Relaxed structures: ScAlGeO

In ScAlGeO, every Al atom was replaced by Ga or In. Each began in the structure of ScAlGeO, and the atoms and the lattice relaxed within its symmetry.

ScGaGeO (R-3m), unstable to distortion according to a learned potential, relaxed in PBEsol (VASP):
{"group": "R-3m", "cell": {"a": 3.807, "c": 30.983}, "sites": [["Ga", "6c", 0, 0, 0.2501], ["Ge", "6c", 0, 0, 0.386], ["O", "6c", 0, 0, 0.1896], ["Sc", "3a", 0, 0, 0], ["Sc", "3b", 0, 0, 0.5]]}

ScInGeO (R-3m), unstable to distortion according to a learned potential, relaxed in PBEsol (VASP):
{"group": "R-3m", "cell": {"a": 3.874, "c": 33.837}, "sites": [["Ge", "6c", 0, 0, 0.3791], ["In", "6c", 0, 0, 0.2502], ["O", "6c", 0, 0, 0.1879], ["Sc", "3a", 0, 0, 0], ["Sc", "3b", 0, 0, 0.5]]}

ScGaGeO (R-3m), held on the lattice of ScAlGeO, relaxed in r2SCAN (VASP):
{"group": "R-3m", "cell": {"a": 3.844, "c": 30.431}, "sites": [["Ga", "6c", 0, 0, 0.2504], ["Ge", "6c", 0, 0, 0.387], ["O", "6c", 0, 0, 0.1891], ["Sc", "3a", 0, 0, 0], ["Sc", "3b", 0, 0, 0.5]]}

ScGaGeO (R-3m), held on the lattice of ScAlGeO, relaxed in PBEsol (VASP):
{"group": "R-3m", "cell": {"a": 3.821, "c": 30.37}, "sites": [["Ga", "6c", 0, 0, 0.2504], ["Ge", "6c", 0, 0, 0.3861], ["O", "6c", 0, 0, 0.189], ["Sc", "3a", 0, 0, 0], ["Sc", "3b", 0, 0, 0.5]]}
